Computed properties of SnV2S6 (C2/m)

This crystal was modelled from SnPt2S6 (C2/m) by replacing Pt by V.

How was it computed?
VASP relaxed the cell in r2SCAN+D3(BJ), with PBE PAW potentials (S, V_sv, Sn_d), a 500 eV cutoff, Gaussian smearing of 0.1 eV. A copy was also relaxed with rev-vdW-DF2 (VASP).

Computing times, on virtual CPUs of a shared Intel Xeon server
Method | k-points | One run
r2SCAN+D3(BJ) (VASP) | 9×9×9 | not given
r2SCAN+D3(BJ) (GPAW) | 9×9×9 | 65 min on 8 CPUs
rev-vdW-DF2 (VASP) | 9×9×9 | not given
MGGAC (VASP) | 9×9×9 | not given
PBEsol+DMFT (w2dynamics) | 10×10×10 | not given
One run is the wall time to compute the 9-atom cell from scratch, at fixed geometry with those k-points, plus any analysis of its bands, orbitals and charges, which differs between methods. DMFT's k-points and times are for primitive cells, which can have fewer atoms, and one run covers its bands and all the iterations of its loop.

r2SCAN+D3(BJ) tends to overstate a metal's moments. The formation energy's elemental references include the S8 molecule. The density of states is a broadened average over interpolated bands, and can be 20% or more from the value at the Fermi level itself. The spins were started parallel, and another order may lie lower.

Where are the atoms?
The crystal is monoclinic (C2/m). Its primitive cell in JSON:
{"lattice_angstrom": [[0.0, -3.3897, 0.0], [-5.8914, 1.6949, -0.0216], [-1.4612, 1.6949, -8.8665]], "species": ["S", "S", "S", "S", "S", "S", "Sn", "V", "V"], "fractional": [[0.9843, 0.2357, 0.7329], [0.0157, 0.7643, 0.2671], [0.6684, 0.7517, 0.5852], [0.3316, 0.2483, 0.4148], [0.6747, 0.2443, 0.1051], [0.3253, 0.7557, 0.8949], [0.0, 0.0, 0.0], [0.6763, 0.9944, 0.3582], [0.3237, 0.0056, 0.6418]]}

What does the calculation predict?
Formation energy (eV/atom): r2SCAN+D3(BJ) gives −0.860, rev-vdW-DF2 gives −0.788
Spin moment per atom (μB): r2SCAN+D3(BJ) gives 0.22, rev-vdW-DF2 gives 0.09
Volume per atom (Å³): r2SCAN+D3(BJ) gives 19.66, rev-vdW-DF2 gives 19.26
Density of states within 0.4 eV of E_F (states/eV per atom): r2SCAN+D3(BJ) gives 0.37, rev-vdW-DF2 gives 0.53

It has no band gap in r2SCAN+D3(BJ), and the states at the Fermi level are mainly V d and S p. Dynamical mean-field theory (PBEsol+DMFT in w2dynamics; U = 4.9 eV and J = 0.64 eV on V d; a static U of 3 eV on S p) describes the paramagnet at 600 K. Such results depend on U and J, and some true Mott insulators stay metals. The paramagnet is a Fermi liquid. It has a mass enhancement of 1.5 and no large unscreened d moment.